Relaxed structures: Zn2AsBr

In Zn2AsBr, every As atom was replaced by P, Sb or Bi. Each began in the structure of Zn2AsBr, and the atoms and the lattice relaxed within its symmetry.

Zn2PBr (R3m), held on the lattice of Zn2AsBr, relaxed in PBE+D3(BJ):
{"group": "R3m", "cell": {"a": 4.125, "c": 20.366}, "sites": [["Br", "3a", 0, 0, 0.8735], ["P", "3a", 0, 0, 0.3683], ["Zn", "3a", 0, 0, 0.029], ["Zn", "3a", 0, 0, 0.4792]]}
